Relaxed structures from a DFT study of P on O's site in WO3 (P21/c)

They can include metastable forms and reference structures, such as a clean host or a free molecule. Learned potentials proposed many of the starting structures, and made any amorphous part.

A periodic cell (O47PW16, charge +1), relaxed in r2SCAN:
64
Lattice="0 -10.3897 0 10.5708 0 0.0118 5.0934 -5.1948 7.7434" pbc="T T T"
O 9.277 -1.567 0.05
O 3.943 -6.751 0.072
O 9.338 -6.767 0.103
O 4.056 -1.62 0.058
W 1.282 -9.214 1.631
O 7.633 -5.325 1.612
O 2.449 -10.662 1.652
O 7.689 -10.626 1.7
O 10.276 -10.079 1.744
W 6.546 -9.193 1.681
O 4.91 -4.934 1.685
O 10.175 -4.81 1.74
W 1.146 -3.878 1.696
W 6.425 -3.886 1.656
O 5.03 -10.17 1.764
O 1.913 -5.838 1.848
O 3.033 -8.164 2.106
O 8.201 -8.061 2.119
O 2.862 -2.937 2.129
O 8.101 -2.814 2.139
O 10.802 -2.289 2.083
W 3.874 -11.795 2.204
W 9.163 -11.746 2.188
O 5.622 -7.519 2.164
W 4.03 -6.661 2.165
W 9.004 -6.451 2.199
O 5.517 -2.326 2.219
P 11.482 -6.906 2.655
O 11.819 -9.454 3.821
O 6.542 -9.368 3.811
O 6.503 -4.226 3.806
O 11.774 -4.117 3.814
O 3.795 -11.427 3.912
O 9.182 -11.414 3.908
O 3.894 -6.251 3.874
O 8.929 -6.159 3.93
W 6.455 -9.019 5.537
W 11.732 -9.016 5.527
O 10.182 -8.02 5.522
W 6.456 -3.815 5.514
O 4.906 -13.221 5.571
O 10.183 -13.221 5.622
O 7.599 -12.806 5.551
O 12.874 -12.805 5.64
O 4.914 -8.037 5.599
O 7.576 -7.608 5.633
O 12.893 -7.64 5.595
W 11.735 -3.812 5.553
O 5.361 -10.62 5.987
O 7.965 -10.23 5.998
O 5.354 -5.409 6.02
O 10.63 -5.419 5.971
O 13.23 -5.043 5.996
W 9.133 -11.614 6.078
W 14.42 -11.614 6.118
O 10.641 -10.611 6.052
O 13.231 -10.232 6.097
W 9.119 -6.42 6.086
W 14.423 -6.422 6.069
O 7.938 -5.022 6.109
O 11.673 -14.037 7.702
O 6.388 -13.934 7.695
O 6.462 -8.898 7.708
O 11.584 -8.723 7.691

A periodic cell (O47PW16, charge +3), relaxed in r2SCAN:
64
Lattice="0 -10.3897 0 10.5708 0 0.0118 5.0934 -5.1948 7.7434" pbc="T T T"
O 4.084 -1.564 0.039
O 3.921 -6.805 0.055
O 9.424 -6.82 0.061
O 9.318 -1.488 0.1
W 1.519 -9.035 1.504
O 2.29 -10.689 1.595
W 6.563 -9.238 1.649
O 7.551 -5.363 1.579
O 7.69 -10.644 1.728
O 2.451 -5.409 1.693
O 10.359 -5.118 1.747
O 4.991 -4.864 1.681
W 1.3 -4.027 1.66
O 4.956 -10.132 1.764
W 6.413 -3.708 1.772
O 10.314 -10.033 1.942
O 8.079 -7.993 1.97
O 5.472 -7.547 2.112
W 8.914 -6.354 2.06
O 2.837 -2.819 2.086
O 10.786 -2.394 2.129
W 9.248 -11.85 2.189
W 3.793 -11.67 2.18
O 2.766 -7.947 2.195
W 4.061 -6.462 2.183
O 8.121 -2.887 2.212
O 5.489 -2.251 2.254
P 10.277 -8.902 3.152
O 6.53 -4.261 3.748
O 6.536 -9.293 3.79
O 9.034 -6.202 3.806
O 11.827 -4.125 3.805
O 3.739 -11.354 3.896
O 9.216 -11.39 3.889
O 11.611 -9.446 3.943
O 3.953 -6.156 3.899
O 4.936 -13.233 5.491
O 7.607 -12.772 5.459
W 6.445 -8.953 5.515
W 6.643 -3.878 5.479
W 11.718 -3.761 5.526
O 10.193 -13.165 5.569
O 4.908 -7.966 5.593
O 10.225 -8.019 5.593
O 7.595 -7.562 5.622
O 12.912 -7.558 5.604
O 12.88 -12.757 5.656
W 11.928 -9.027 5.828
O 5.339 -10.592 5.93
O 10.652 -5.396 5.922
W 3.994 -11.783 6.031
O 7.931 -10.199 6.002
W 9.241 -6.517 6.047
O 8.001 -4.986 5.993
O 13.27 -4.981 6.007
W 9.139 -11.551 6.098
O 13.252 -10.202 6.06
W 14.47 -6.321 6.103
O 5.405 -5.344 6.061
O 10.623 -10.551 6.194
O 6.362 -13.776 7.594
O 11.634 -14.097 7.672
O 6.371 -8.856 7.692
O 11.682 -8.618 7.747

A periodic cell (O47PW16, charge +2, atomic moments summing to 0.9 μB), relaxed in r2SCAN:
64
Lattice="0 -10.3897 0 10.5708 0 0.0118 5.0934 -5.1948 7.7434" pbc="T T T"
O 4.02 -6.86 0.056
O 9.505 -6.543 0.125
O 9.283 -1.652 0.059
O 4.199 -1.345 0.056
O 2.358 -10.566 1.604
O 7.619 -10.697 1.705
O 10.263 -10.154 1.731
W 6.546 -9.194 1.669
W 1.216 -9.125 1.652
O 7.536 -5.417 1.658
O 4.902 -4.956 1.691
W 1.3 -3.803 1.689
W 6.384 -3.756 1.704
O 8.214 -8.14 1.793
O 2.198 -5.689 1.827
O 2.808 -2.831 1.773
O 4.97 -10.107 2.034
W 8.862 -6.482 2.082
O 10.678 -2.5 2.094
W 9.12 -11.723 2.171
W 3.842 -11.593 2.183
O 2.859 -8.04 2.189
O 5.623 -7.554 2.151
W 4.085 -6.599 2.194
O 10.528 -5.367 2.221
O 8.004 -2.846 2.16
O 5.372 -2.331 2.223
P 11.697 -6.545 2.753
O 11.712 -9.327 3.791
O 6.771 -9.231 3.802
O 8.844 -6.478 3.845
O 6.426 -4.216 3.809
O 12.085 -3.964 3.807
O 3.548 -11.536 3.902
O 9.175 -11.43 3.885
O 3.979 -6.239 3.908
O 7.58 -12.809 5.547
W 6.588 -9.096 5.546
W 11.682 -8.979 5.529
W 6.394 -3.781 5.517
O 4.851 -13.2 5.568
O 10.236 -13.228 5.554
O 4.961 -8.043 5.576
O 10.153 -8.013 5.603
O 12.884 -7.637 5.596
W 11.87 -3.888 5.561
O 5.328 -10.625 5.717
O 10.608 -5.406 5.679
O 12.87 -12.806 5.933
O 7.578 -7.619 5.886
O 10.63 -10.605 6.042
O 7.955 -10.286 6.024
O 13.235 -5.093 6.002
O 7.926 -4.987 6.028
W 9.218 -11.741 6.072
W 14.396 -11.56 6.094
O 13.214 -10.195 6.075
W 14.515 -6.541 6.075
W 9.104 -6.361 6.058
O 5.349 -5.395 6.083
O 11.478 -14.25 7.678
O 6.31 -13.862 7.712
O 6.2 -9.093 7.701
O 11.58 -8.717 7.724

A periodic cell (O47PW16, charge +5), relaxed in r2SCAN:
64
Lattice="0 -10.3897 0 10.5708 0 0.0118 5.0934 -5.1948 7.7434" pbc="T T T"
O 4.06 -6.882 0.107
O 1.206 -3.828 0.07
O 4.098 -1.591 0.098
O 9.34 -1.645 0.118
P 0.546 -6.617 0.299
O 0.703 -8.147 0.788
O 2.427 -10.593 1.404
O 7.669 -5.283 1.47
O 7.769 -10.583 1.725
W 6.733 -9.132 1.694
O 5.038 -5 1.727
W 6.353 -3.821 1.687
O 5.074 -10.097 1.794
O 10.668 -5.884 1.797
O 2.574 -5.43 1.762
W 1.538 -3.928 1.792
O 10.407 -10.37 1.878
W 4.026 -11.548 2.085
W 11.886 -9.372 2.076
O 8.36 -8.023 2.112
O 2.816 -2.733 2.066
O 5.628 -7.55 2.205
O 7.947 -2.816 2.163
O 2.84 -8.087 2.292
W 4.005 -6.689 2.281
W 8.868 -6.321 2.254
O 10.607 -2.74 2.259
O 5.407 -2.32 2.343
W 9.227 -1.54 2.261
O 6.55 -4.301 3.741
O 3.598 -11.255 3.801
O 6.689 -9.328 3.824
O 11.859 -4.311 3.832
O 11.794 -9.389 3.889
O 9.146 -11.51 3.95
O 3.962 -6.248 3.971
O 8.84 -5.976 3.951
O 4.93 -13.14 5.402
W 6.362 -3.8 5.409
O 10.131 -7.875 5.452
O 10.296 -13.194 5.628
O 12.858 -12.82 5.619
W 6.532 -9.262 5.563
W 11.777 -4.122 5.586
O 7.588 -12.865 5.681
O 5.235 -10.577 5.717
W 11.567 -8.856 5.723
O 5.002 -7.975 5.655
O 12.863 -7.606 5.658
W 14.134 -11.563 5.773
O 7.55 -7.593 5.786
O 10.526 -5.397 5.961
W 9.239 -11.804 6.125
O 10.56 -10.504 6.073
O 7.927 -10.286 6.065
O 13.136 -10.17 6.15
W 14.568 -6.554 6.14
W 8.856 -6.38 6.145
O 5.338 -5.285 6.139
O 13.241 -5.071 6.061
O 7.832 -4.936 6.304
O 14.62 -11.918 7.635
O 11.749 -14.028 7.723
O 11.475 -8.602 7.702

A periodic cell (O47PW16, charge +4, atomic moments summing to 0.7 μB), relaxed in r2SCAN:
64
Lattice="0 -10.3897 0 10.5708 0 0.0118 5.0934 -5.1948 7.7434" pbc="T T T"
O 1.287 -8.688 0.022
O 9.224 -1.665 0.04
O 3.922 -6.821 0.133
O 9.363 -6.781 0.114
O 4.056 -1.589 0.073
O 2.383 -10.651 1.603
O 10.191 -10.152 1.616
W 1.216 -9.315 1.642
O 4.966 -4.842 1.641
O 7.615 -10.732 1.689
W 6.628 -9.179 1.688
O 7.502 -5.457 1.691
W 1.223 -3.772 1.713
W 6.566 -3.73 1.694
O 5 -10.133 1.787
O 10.285 -5.006 1.789
O 2.17 -5.649 1.867
O 8.191 -8.077 2.063
W 4.218 -6.413 2.12
W 8.968 -6.364 2.11
O 2.848 -2.875 2.087
O 10.774 -2.316 2.103
W 3.954 -11.694 2.168
W 9.145 -11.713 2.179
O 5.568 -7.542 2.167
O 8.176 -2.924 2.211
O 5.54 -2.293 2.219
O 2.626 -7.886 2.381
P 12.012 -6.816 2.678
O 11.634 -9.404 3.741
O 6.579 -9.391 3.789
O 3.983 -6.14 3.84
O 6.463 -4.227 3.801
O 11.783 -4.147 3.804
O 3.796 -11.41 3.876
O 9.173 -11.383 3.88
O 9.066 -6.245 3.855
W 6.466 -9.025 5.509
W 11.716 -9.028 5.497
O 4.94 -8.015 5.543
O 12.9 -7.674 5.454
W 6.439 -3.814 5.511
W 11.742 -3.821 5.542
O 4.908 -13.2 5.57
O 10.201 -13.202 5.62
O 7.612 -12.837 5.551
O 12.895 -12.835 5.641
O 10.216 -8.023 5.602
O 7.614 -7.644 5.622
O 5.329 -10.598 5.982
O 7.932 -10.279 6.036
O 13.197 -10.264 6.048
O 10.61 -5.404 5.974
O 13.198 -5.097 5.993
W 9.125 -11.638 6.129
W 14.421 -11.618 6.112
O 10.605 -10.599 6.1
W 9.114 -6.41 6.093
W 14.431 -6.438 6.079
O 5.324 -5.384 6.096
O 7.912 -5.049 6.074
O 11.685 -14.062 7.72
O 6.406 -8.874 7.724
O 11.737 -8.687 7.724

A periodic cell (O47PW16, charge +7), relaxed in r2SCAN:
64
Lattice="0 -10.3897 0 10.5708 0 0.0118 5.0934 -5.1948 7.7434" pbc="T T T"
O 4.061 -6.786 0.1
P 0.1 -6.705 0.118
O 1.514 -3.62 0.101
O 3.934 -1.689 0.14
O 9.24 -1.525 0.102
O 0.962 -7.947 0.377
O 2.386 -10.589 1.533
O 10.557 -5.925 1.517
O 7.641 -5.337 1.549
O 5.021 -10.056 1.623
O 10.35 -10.138 1.734
W 6.688 -9.102 1.688
W 6.413 -3.796 1.662
O 7.716 -10.551 1.826
O 5.042 -4.921 1.755
W 1.603 -3.809 1.835
W 1.323 -9.252 1.946
O 2.533 -5.369 1.85
W 4.08 -11.521 2.107
W 9.238 -11.838 2.225
O 2.81 -8.002 2.204
O 5.597 -7.54 2.18
O 8.021 -2.793 2.157
O 10.67 -2.603 2.154
W 4.008 -6.615 2.262
W 8.839 -6.342 2.349
O 2.873 -2.674 2.348
O 5.493 -2.235 2.252
O 8.253 -8.018 2.371
O 6.591 -4.277 3.739
O 11.756 -9.304 3.772
O 11.638 -4.366 3.817
O 9.25 -11.474 3.925
O 3.913 -11.147 3.888
O 6.393 -9.467 3.963
O 4.012 -6.325 3.983
O 9.009 -5.885 4.006
O 4.902 -13.182 5.346
O 12.763 -12.812 5.378
W 6.392 -3.801 5.4
O 10.142 -7.934 5.523
O 7.578 -7.611 5.541
O 7.606 -12.888 5.642
W 11.613 -8.898 5.649
O 12.874 -7.635 5.616
W 11.71 -4.158 5.562
O 10.246 -13.279 5.702
W 14.08 -11.717 5.687
W 6.606 -9.132 5.656
O 4.932 -8.151 5.862
O 13.211 -5.083 5.945
O 10.634 -10.564 6.022
O 7.937 -10.314 6.029
W 9.257 -11.777 6.113
O 13.217 -10.232 6.066
W 14.567 -6.568 6.125
O 10.542 -5.47 6.145
O 5.343 -5.343 6.099
W 8.919 -6.39 6.188
O 7.819 -5.01 6.3
O 5.432 -10.979 6.651
O 14.288 -12.324 7.626
O 11.871 -13.983 7.731
O 11.57 -8.683 7.67

A periodic cell (O47PW16, charge +6, atomic moments summing to 0.7 μB), relaxed in r2SCAN:
64
Lattice="0 -10.3897 0 10.5708 0 0.0118 5.0934 -5.1948 7.7434" pbc="T T T"
O 6.713 -8.767 0.011
O 9.077 -6.822 0.016
O 1.47 -3.511 0.113
O 4.047 -1.665 0.072
O 4.188 -6.797 0.159
O 6.295 -3.616 0.151
O 9.565 -1.399 0.168
P 0.917 -6.251 1.069
O 10.445 -5.141 1.466
O 5.001 -10.114 1.635
W 1.239 -9.357 1.621
O 2.235 -5.647 1.618
O 2.316 -10.794 1.676
O 7.705 -10.646 1.69
W 6.639 -9.168 1.688
O 7.537 -5.443 1.685
O 10.898 -7.434 1.915
W 1.43 -3.583 1.854
O 4.881 -4.988 2.035
O 8.126 -2.9 1.955
O 2.747 -8.222 2.132
W 6.318 -3.947 2.077
W 4.028 -11.579 2.162
W 8.904 -6.479 2.157
W 9.076 -11.828 2.252
O 10.34 -10.077 2.301
O 8.137 -8.091 2.309
O 5.518 -7.651 2.324
W 3.952 -6.803 2.253
O 3.005 -2.87 2.286
O 5.548 -2.305 2.297
O 10.823 -2.316 2.298
O 9.122 -6.091 3.826
O 11.815 -4.363 3.754
O 3.923 -11.256 3.862
O 6.514 -9.564 3.867
O 3.706 -6.464 3.933
O 6.739 -4.128 3.853
O 8.928 -11.681 3.979
O 12.9 -12.869 5.449
O 10.286 -8.017 5.434
O 4.941 -13.167 5.512
O 7.679 -7.713 5.527
W 11.917 -4.013 5.506
W 6.64 -9.196 5.572
O 10.258 -13.271 5.656
O 4.973 -8.097 5.738
W 6.392 -3.811 5.661
O 5.354 -5.451 5.759
O 7.586 -12.906 5.935
O 10.619 -10.598 5.911
O 13.117 -10.212 5.882
O 12.894 -7.651 5.946
W 14.304 -11.585 6.044
O 10.614 -5.418 6.037
O 13.263 -5.094 6.007
W 9.29 -11.817 6.134
O 7.935 -10.36 6.105
W 14.586 -6.617 6.149
W 9.103 -6.427 6.1
O 7.906 -5.106 6.121
O 5.261 -10.609 6.168
W 11.643 -8.934 6.154
O 6.051 -14.32 7.669

A periodic cell (O47PW16, charge -1), relaxed in r2SCAN:
64
Lattice="0 -10.3897 0 10.5708 0 0.0118 5.0934 -5.1948 7.7434" pbc="T T T"
O 3.832 -6.878 0.053
O 9.39 -6.911 0.079
O 4.077 -1.636 0.068
O 9.198 -1.644 0.071
O 6.611 -3.385 0.178
O 2.463 -10.567 1.387
O 10.291 -10.187 1.493
W 1.247 -9.229 1.479
W 1.24 -3.958 1.64
O 7.709 -10.562 1.707
O 5.043 -10.188 1.678
W 6.531 -9.149 1.657
O 2.416 -5.359 1.69
O 7.743 -5.382 1.68
O 5.016 -5.024 1.666
O 10.326 -5.013 1.7
W 6.527 -4.041 1.804
O 5.443 -7.578 2.133
O 2.752 -2.768 2.111
O 10.734 -2.372 2.131
W 3.937 -11.776 2.16
W 9.184 -11.77 2.224
O 2.751 -8.013 2.161
O 8.066 -7.984 2.169
O 10.764 -7.64 2.212
W 3.875 -6.608 2.189
W 9.262 -6.616 2.21
O 8.069 -2.77 2.357
O 5.425 -2.394 2.366
O 3.665 -11.234 3.835
O 6.491 -9.359 3.794
O 6.505 -4.339 3.84
O 11.797 -4.156 3.814
O 9.27 -11.261 3.915
P 11.902 -9.907 3.873
O 3.855 -6.182 3.895
O 9.178 -6.177 3.913
O 7.638 -12.817 5.432
O 4.934 -13.186 5.474
W 6.442 -8.981 5.515
W 6.483 -3.808 5.543
W 11.754 -3.78 5.534
O 10.236 -13.129 5.573
O 12.903 -12.753 5.58
O 4.904 -7.986 5.565
O 7.593 -7.593 5.572
O 12.875 -7.543 5.624
O 10.186 -7.973 5.65
W 11.783 -9.029 5.799
O 5.356 -10.593 5.976
O 7.916 -10.217 6.008
O 10.632 -5.339 6.019
O 13.229 -4.968 6.049
W 9.118 -11.588 6.113
W 14.437 -11.624 6.127
W 9.181 -6.441 6.078
W 14.375 -6.415 6.107
O 5.306 -5.375 6.085
O 7.928 -5.047 6.088
O 13.291 -10.233 6.34
O 10.568 -10.555 6.353
O 6.417 -13.768 7.556
O 11.696 -13.951 7.687
O 6.378 -8.794 7.663

A periodic cell (O47PW16, charge +1), relaxed in r2SCAN:
64
Lattice="0 -10.3897 0 10.5708 0 0.0118 5.0934 -5.1948 7.7434" pbc="T T T"
O 6.81 -3.621 0.017
O 3.799 -6.9 0.101
O 9.237 -1.58 0.086
O 2.523 -10.534 1.557
O 5.12 -10.241 1.593
W 1.249 -9.044 1.611
W 1.264 -4.001 1.639
W 6.583 -9.195 1.651
O 2.428 -5.4 1.736
O 5.046 -5.021 1.652
O 10.321 -5.008 1.657
O 7.806 -10.551 1.76
O 10.437 -10.181 1.809
O 7.717 -5.383 1.772
W 6.485 -3.952 1.779
W 3.864 -11.743 2.07
O 5.473 -7.601 2.117
O 2.801 -2.812 2.129
O 5.503 -2.403 2.083
O 10.785 -2.386 2.144
O 8.11 -7.981 2.207
O 10.782 -7.57 2.177
W 3.936 -6.621 2.214
W 9.156 -6.518 2.206
W 9.242 -11.803 2.276
O 2.776 -8.039 2.335
O 8.103 -2.797 2.3
O 3.916 -11.396 3.794
O 6.457 -9.385 3.802
O 6.469 -4.275 3.818
O 11.721 -4.196 3.819
O 3.948 -6.166 3.913
O 9.157 -6.109 3.914
O 9.271 -11.37 3.992
P 12.102 -10.368 4.244
O 10.067 -8.018 5.374
O 4.89 -13.215 5.534
O 7.558 -12.815 5.507
O 12.902 -12.821 5.515
W 6.423 -9.011 5.517
O 7.538 -7.55 5.526
W 6.452 -3.831 5.532
W 11.718 -3.833 5.536
O 13.146 -10.276 5.592
O 4.877 -7.993 5.591
O 12.823 -7.53 5.593
O 10.223 -13.156 5.665
W 11.569 -8.817 5.859
W 14.433 -11.708 6.019
O 5.274 -10.564 6.002
O 7.869 -10.231 6.004
W 9.057 -6.385 6.022
O 10.611 -5.414 6.026
O 13.24 -5.002 6.006
W 14.412 -6.411 6.112
O 5.355 -5.381 6.097
O 7.948 -4.968 6.101
W 9.089 -11.607 6.153
O 10.474 -10.495 6.398
O 6.408 -13.882 7.648
O 11.785 -13.995 7.686
O 14.264 -11.921 7.742
O 6.423 -8.807 7.67
O 9.09 -6.898 7.71

A periodic cell (O47PW16, charge +1, atomic moments summing to 1.6 μB), relaxed in r2SCAN:
64
Lattice="0 -10.3897 0 10.5708 0 0.0118 5.0934 -5.1948 7.7434" pbc="T T T"
O 3.895 -6.852 0.052
O 9.424 -6.891 0.082
O 9.246 -1.598 0.072
O 6.595 -3.438 0.153
O 2.435 -10.581 1.275
W 1.244 -9.232 1.536
O 10.306 -10.181 1.616
W 6.414 -9.069 1.706
O 7.729 -5.402 1.719
O 5.026 -5.015 1.717
O 10.315 -5.03 1.737
W 1.139 -3.871 1.685
W 3.935 -1.452 1.734
O 7.665 -10.569 1.774
O 4.966 -10.173 1.784
O 2.412 -5.351 1.76
W 6.529 -4.081 1.954
O 8.082 -8.012 2.097
O 5.449 -7.547 2.117
W 9.271 -6.67 2.095
O 2.75 -2.76 2.106
O 10.715 -2.368 2.111
W 9.066 -11.7 2.224
O 2.772 -8.034 2.152
W 3.766 -6.537 2.193
O 10.795 -7.671 2.27
O 8.065 -2.785 2.335
O 5.404 -2.351 2.272
O 6.538 -9.336 3.814
O 11.821 -4.142 3.837
O 9.282 -11.291 3.926
O 3.184 -10.942 3.909
P 12.422 -10.051 3.898
O 3.86 -6.229 3.928
O 9.123 -6.22 3.892
O 6.486 -4.253 3.856
O 4.867 -13.127 5.417
O 7.608 -12.744 5.466
O 10.241 -8.073 5.484
W 6.41 -14.063 5.621
O 10.232 -13.207 5.62
W 6.579 -9.11 5.557
O 4.953 -8 5.621
O 7.607 -7.598 5.615
W 11.881 -3.89 5.576
O 12.863 -12.74 5.663
O 12.884 -7.553 5.671
W 9.101 -6.34 5.78
O 5.308 -10.596 5.883
O 7.958 -10.238 5.996
W 11.741 -8.884 6.046
O 10.643 -5.419 5.956
O 7.965 -4.977 6.019
O 13.275 -4.996 6.006
W 9.252 -11.714 6.09
W 14.359 -11.565 6.122
W 14.558 -6.503 6.092
O 5.36 -5.34 6.095
O 10.629 -10.57 6.269
O 13.269 -10.18 6.471
O 6.388 -13.773 7.568
O 11.632 -14.057 7.708
O 6.366 -8.859 7.685
O 9.179 -6.895 7.698

A periodic cell (O47PW16, charge +3), relaxed in r2SCAN:
64
Lattice="0 -10.3897 0 10.5708 0 0.0118 5.0934 -5.1948 7.7434" pbc="T T T"
O 3.988 -1.576 0.032
O 3.834 -6.897 0.086
O 9.299 -6.747 0.061
O 9.201 -1.64 0.058
O 10.41 -10.137 1.493
W 1.281 -9.085 1.479
O 2.468 -10.44 1.709
O 5.077 -10.197 1.704
W 6.526 -9.121 1.675
O 2.461 -5.357 1.738
O 7.744 -5.304 1.739
O 5.03 -5.023 1.651
O 10.353 -4.999 1.73
W 1.27 -3.96 1.661
O 7.783 -10.492 1.766
W 6.486 -4.025 1.777
W 9.203 -1.385 2.005
O 2.776 -2.74 2.141
O 10.759 -2.336 2.115
W 3.939 -11.753 2.201
O 8.059 -7.919 2.163
O 5.423 -7.561 2.16
W 9.256 -6.577 2.223
O 5.471 -2.394 2.187
O 10.778 -7.642 2.261
W 3.872 -6.592 2.287
O 8.075 -2.709 2.287
O 2.726 -7.97 2.377
O 9.588 -11.07 3.83
O 6.508 -9.352 3.832
O 6.454 -4.298 3.803
O 11.808 -4.15 3.834
O 3.871 -11.378 3.91
O 9.164 -6.173 3.926
O 3.962 -6.097 3.973
P 11.144 -10.83 4.357
O 7.61 -12.769 5.362
O 12.892 -7.541 5.426
O 4.937 -13.187 5.518
W 6.44 -8.973 5.54
O 10.164 -8.04 5.526
W 6.411 -3.811 5.498
W 11.714 -3.804 5.549
O 10.169 -13.207 5.563
O 12.903 -12.813 5.641
O 4.902 -7.978 5.58
O 7.592 -7.574 5.588
W 11.731 -8.803 5.862
O 10.699 -10.773 5.98
O 5.355 -10.581 6.013
O 13.222 -10.173 5.99
O 10.66 -5.412 6.017
O 7.972 -4.947 6.045
W 8.962 -11.727 6.143
W 14.397 -11.563 6.086
O 7.981 -10.228 6.054
W 9.095 -6.357 6.072
W 14.451 -6.359 6.06
O 5.39 -5.363 6.14
O 13.262 -5.022 6.066
O 6.519 -13.767 7.566
O 11.68 -13.987 7.7
O 6.406 -8.803 7.688
O 11.704 -8.781 7.728

A periodic cell (O47PW16, charge +5), relaxed in r2SCAN:
64
Lattice="0 -10.3897 0 10.5708 0 0.0118 5.0934 -5.1948 7.7434" pbc="T T T"
O 3.968 -6.901 0.047
O 9.36 -6.68 0.041
O 4.068 -1.538 0.035
O 6.585 -3.406 0.107
O 10.405 -10.195 1.458
W 1.267 -9.143 1.505
W 6.399 -8.942 1.642
W 1.175 -3.824 1.649
O 7.758 -10.499 1.691
O 2.478 -10.449 1.724
O 5.09 -10.177 1.734
O 2.459 -5.324 1.668
O 7.758 -5.311 1.727
O 5.055 -5.016 1.707
O 10.385 -5.032 1.799
W 9.052 -1.301 1.936
O 8.057 -7.928 2.047
W 6.511 -4.069 2.007
O 2.782 -2.73 2.079
W 3.969 -11.76 2.221
O 5.393 -7.52 2.168
W 9.293 -6.61 2.223
O 10.737 -2.353 2.173
O 2.704 -7.961 2.341
O 10.769 -7.719 2.318
W 3.717 -6.497 2.255
O 8.069 -2.73 2.271
O 5.477 -2.399 2.28
O 9.478 -11.176 3.783
O 6.618 -9.347 3.805
O 3.835 -11.369 3.923
O 9.116 -6.243 3.921
O 6.518 -4.31 3.88
O 11.97 -4.181 3.856
O 3.837 -6.072 3.963
P 10.989 -11.527 4.341
O 10.427 -12.836 5.21
O 4.982 -13.151 5.536
O 7.667 -12.8 5.465
W 6.494 -9.069 5.514
O 4.923 -7.985 5.465
O 12.841 -7.542 5.547
O 10.235 -7.988 5.58
W 11.909 -3.981 5.584
W 6.352 -3.871 5.636
O 12.967 -12.777 5.685
O 10.717 -10.573 5.72
O 7.601 -7.589 5.653
O 5.387 -10.569 5.922
O 10.59 -5.267 5.927
O 13.21 -10.099 6.008
W 14.481 -6.548 5.996
W 8.931 -11.707 6.116
W 14.35 -11.545 6.07
O 8.026 -10.17 6.12
W 11.723 -8.835 6.116
W 9.052 -6.384 6.072
O 5.367 -5.4 6.114
O 7.945 -4.965 6.093
O 13.312 -5.014 6.116
O 11.547 -13.904 7.643
O 6.5 -13.775 7.587
O 6.285 -8.77 7.666
O 14.345 -6.919 7.745

A periodic cell (O47PW16, charge +4, atomic moments summing to 0.7 μB), relaxed in r2SCAN:
64
Lattice="0 -10.3897 0 10.5708 0 0.0118 5.0934 -5.1948 7.7434" pbc="T T T"
O 3.842 -6.868 0.035
O 8.881 -6.467 0.011
O 9.213 -1.591 0.045
O 3.55 -1.194 0.029
O 7.14 -3.896 0.052
W 1.266 -9.033 1.493
O 10.808 -7.553 1.601
O 5.093 -5.028 1.578
W 1.133 -3.825 1.639
O 5.509 -2.394 1.598
O 7.731 -10.493 1.724
O 4.968 -10.157 1.687
O 10.48 -10.177 1.659
W 6.418 -9.031 1.655
O 2.444 -5.304 1.733
O 10.304 -4.986 1.674
W 6.532 -4.05 1.905
O 8.11 -7.977 2.131
O 5.434 -7.535 2.107
O 2.791 -2.705 2.095
O 10.718 -2.338 2.126
W 9.06 -11.677 2.204
W 9.224 -6.576 2.186
W 3.764 -6.494 2.186
O 7.711 -5.383 2.221
W 4.083 -1.452 2.158
O 2.711 -7.989 2.295
O 8.019 -2.743 2.32
O 2.354 -10.436 2.659
O 6.449 -9.396 3.803
O 11.721 -4.196 3.809
O 6.047 -3.908 3.768
O 4.346 -11.814 3.887
O 9.216 -11.279 3.91
O 9.544 -6.515 3.893
O 3.894 -6.128 3.885
P 12.145 -10.552 4.057
O 13.175 -10.348 5.272
O 7.929 -5.029 5.429
O 12.937 -12.853 5.487
O 7.54 -12.798 5.481
W 6.446 -9.004 5.505
O 4.894 -7.984 5.546
O 12.823 -7.659 5.546
O 7.622 -7.623 5.498
W 6.502 -3.839 5.522
W 11.732 -3.829 5.512
O 10.186 -13.17 5.565
O 7.889 -10.255 6.013
O 13.165 -5.085 5.993
O 4.956 -13.268 6.142
W 14.497 -11.763 6.094
W 9.124 -11.616 6.096
O 5.233 -10.546 6.067
W 11.702 -8.918 6.076
O 10.166 -8.018 6.066
W 9.055 -6.376 6.074
W 14.441 -6.412 6.077
O 5.356 -5.393 6.064
O 10.528 -5.357 6.099
O 10.625 -10.591 6.243
O 6.91 -14.332 7.592
O 11.668 -13.948 7.682
O 6.379 -8.746 7.665

A periodic cell (O47PW16, charge +7), relaxed in r2SCAN:
64
Lattice="0 -10.3897 0 10.5708 0 0.0118 5.0934 -5.1948 7.7434" pbc="T T T"
O 6.79 -8.868 0.019
O 4.208 -6.503 0.019
O 6.382 -3.502 0.058
O 9.302 -1.423 0.05
O 9.373 -7.02 0.164
O 7.535 -5.437 1.547
O 5.058 -10.197 1.569
W 1.442 -9.041 1.609
O 10.318 -4.87 1.579
W 1.439 -3.914 1.646
O 2.352 -10.572 1.723
W 6.586 -9.258 1.7
O 2.474 -5.355 1.75
O 7.888 -10.53 1.826
O 2.85 -7.97 1.787
O 8.208 -2.973 1.944
O 4.998 -4.851 1.951
W 6.466 -3.796 1.996
O 10.884 -2.22 2.026
O 5.622 -7.537 2.106
W 4.122 -6.531 2.138
W 9.114 -6.107 2.064
W 3.912 -11.659 2.242
O 2.9 -2.751 2.196
W 9.238 -1.523 2.182
O 5.566 -2.259 2.302
O 10.855 -7.528 2.513
O 8.511 -8.089 2.629
O 10.455 -9.823 2.755
P 9.859 -8.474 3.314
O 6.381 -9.43 3.801
O 3.871 -6.448 3.846
O 9.048 -5.831 3.783
O 6.766 -4.17 3.838
O 11.701 -4.082 3.773
O 9.062 -11.791 3.918
O 3.866 -11.287 3.924
O 9.995 -8.211 4.809
O 4.97 -13.3 5.5
W 6.406 -9.034 5.517
O 12.739 -7.806 5.457
O 7.542 -7.628 5.468
W 11.742 -3.842 5.506
O 12.936 -12.831 5.603
O 10.701 -10.543 5.611
W 6.534 -3.916 5.63
O 10.227 -13.252 5.747
O 4.825 -8.141 5.672
O 7.612 -12.905 5.861
O 7.956 -10.283 5.886
O 5.341 -5.487 5.852
O 10.607 -5.49 5.928
O 13.182 -5.154 5.871
W 9.165 -11.607 6.017
W 9.096 -6.463 6.007
W 14.403 -6.474 6.033
O 5.338 -10.703 6.111
W 14.544 -11.858 6.178
W 11.913 -9.225 6.158
O 7.936 -5.092 6.222
O 13.296 -10.291 6.391
O 6.057 -14.156 7.705
O 6.564 -8.817 7.676
O 9.167 -6.965 7.673
